Relaxed structures: TaW2N3

One point defect at a time was put into TaW2N3: N vacancy; Ta vacancy. The perfect cell has 24 atoms. Its lattice was held, and the atoms relaxed.

A neutral N vacancy in TaW2N3 (R32), 24-atom cell, relaxed in r2SCAN (VASP):
23
Lattice="-5.0078 2.8912 -2.8814 5.0078 2.8912 -2.8814 0 -5.7825 -2.8814" pbc="T T T"
N -0.823 1.454 -7.188
W -2.487 -1.451 -5.761
W 0.008 2.91 -5.782
W 2.504 -1.448 -5.747
W -0.002 0.012 -5.736
Ta -2.461 1.442 -5.706
N -3.328 -2.854 -4.324
N 1.673 -2.898 -4.322
N -0.817 -1.446 -4.313
N -3.318 0.002 -4.34
N 1.661 -0.016 -4.331
N 4.136 1.455 -4.32
N -3.339 2.888 -4.303
N 1.657 2.874 -4.304
N -0.832 4.336 -4.341
Ta -0.008 -5.768 -2.881
W 0.003 -2.893 -2.897
Ta -2.512 -1.432 -2.881
W -0.009 0.007 -2.908
W -2.524 1.448 -2.862
W 2.5 1.428 -2.883
Ta -0.018 2.852 -2.938
N -0.847 1.44 -1.456

A neutral N vacancy in TaW2N3 (R32), 24-atom cell, relaxed in PBEsol (VASP):
23
Lattice="-4.9823 2.8766 -2.8671 4.9823 2.8766 -2.8671 0 -5.7531 -2.8671" pbc="T T T"
N -0.817 1.447 -7.145
W 0.01 2.897 -5.756
W -2.475 -1.441 -5.732
W 2.49 -1.441 -5.717
W 0.003 0.005 -5.717
Ta -2.452 1.437 -5.684
N 1.664 -2.882 -4.301
N -3.311 -2.845 -4.303
N -0.811 -1.434 -4.295
N -3.302 0.005 -4.317
N 1.648 -0.015 -4.307
N 4.12 1.445 -4.298
N -3.318 2.874 -4.283
N 1.646 2.862 -4.285
N -0.83 4.311 -4.319
Ta -0.008 -5.739 -2.867
W 0.003 -2.877 -2.884
Ta -2.498 -1.426 -2.867
W -0.006 0 -2.884
W 2.485 1.423 -2.869
Ta -0.019 2.842 -2.917
W -2.514 1.44 -2.845
N -0.845 1.431 -1.457

A neutral Ta vacancy in TaW2N3 (R32), 24-atom cell, relaxed in r2SCAN (VASP):
{"group": "R32", "cell": {"a": 10.016, "c": 8.644}, "sites": [["N", "9e", 0, 0.3342, 0.5], ["N", "9e", 0, 0.8326, 0.5], ["N", "18f", 0.0008, 0.8319, 0.8264], ["Ta", "9d", 0, 0.5018, 0], ["W", "6c", 0, 0, 0.325], ["W", "18f", 0.004, 0.5034, 0.6668]]}

A neutral Ta vacancy in TaW2N3 (R32), 24-atom cell, relaxed in PBEsol (VASP):
{"group": "R32", "cell": {"a": 9.965, "c": 8.601}, "sites": [["N", "9e", 0, 0.3347, 0.5], ["N", "9e", 0, 0.8328, 0.5], ["N", "18f", 0.0009, 0.8323, 0.8273], ["Ta", "9d", 0, 0.5016, 0], ["W", "6c", 0, 0, 0.3251], ["W", "18f", 0.0038, 0.5034, 0.6669]]}
